Monoclinic Pb2GeO4 from first principles

Pb2GeO4 was modelled from Sr2SiO4 (P21/c) by replacing Si by Ge, then replacing Sr by Pb.

Method
We optimised the atoms and lattice with plane-wave r2SCAN in VASP, keeping the symmetry. We then ran the hybrid HSE06 (VASP) on the result. For comparison we relaxed it with PBEsol (VASP) and the machine-learned potential SevenNet-0.

Computing times, on virtual CPUs of a shared Intel Xeon server
Method | k-points | One run
r2SCAN (VASP) | 4×3×2 | not given
r2SCAN (GPAW) | 4×3×2 | 82 min on 8 CPUs
PBEsol (VASP) | 4×3×2 | not given
SCAN (VASP) | 4×3×2 | not given
B1WC (VASP) | 2×2×1 | not given
HSE06 (VASP) | 2×2×1 | not given
SevenNet-0 | n/a | under 1 s on 1 CPU
One run is the wall time to compute the 28-atom cell from scratch, at fixed geometry with those k-points, plus any analysis of its bands, orbitals and charges, which differs between methods.

Spin-orbit coupling is left out of the properties listed below, though the crystal holds Pb.

Structure
data_Pb2GeO4
_symmetry_space_group_name_H-M 'P21/c'
_symmetry_Int_Tables_number 14
_cell_length_a 5.936
_cell_length_b 7.495
_cell_length_c 11.577
_cell_angle_alpha 90
_cell_angle_beta 118.55
_cell_angle_gamma 90
loop_
_atom_site_label
_atom_site_fract_x
_atom_site_fract_y
_atom_site_fract_z
O1 0.1243 0.2241 0.1319
O2 0.2822 0.3096 0.4323
O3 0.282 0.5325 0.0368
O4 0.6575 0.2717 0.2028
Ge1 0.3376 0.3037 0.0772
Pb1 0.0334 0.9758 0.2931
Pb2 0.3156 0.8285 0.0749

Ge has 4 O at 1.77 Å.

Properties
Property | r2SCAN | HSE06 | PBEsol | SevenNet-0
Band gap (eV) | 3.10 | 3.82 | 2.55 | n/a
Formation energy (eV/atom) | −1.538 | n/a | −1.435 | −1.417
Volume per atom (Å³) | 16.16 | n/a | 15.83 | 16.94
Bulk modulus (GPa) | n/a | n/a | n/a | 31
Harmonic-mean electron mass (m_e) | 0.820 | n/a | 0.763 | n/a
Harmonic-mean hole mass (m_e) | 1.79 | n/a | 1.74 | n/a

In r2SCAN the gap is indirect; the valence edge is mainly O p and Pb s.

Stability
At 0 K, SevenNet-0 finds no imaginary vibration in a supercell of 56 atoms.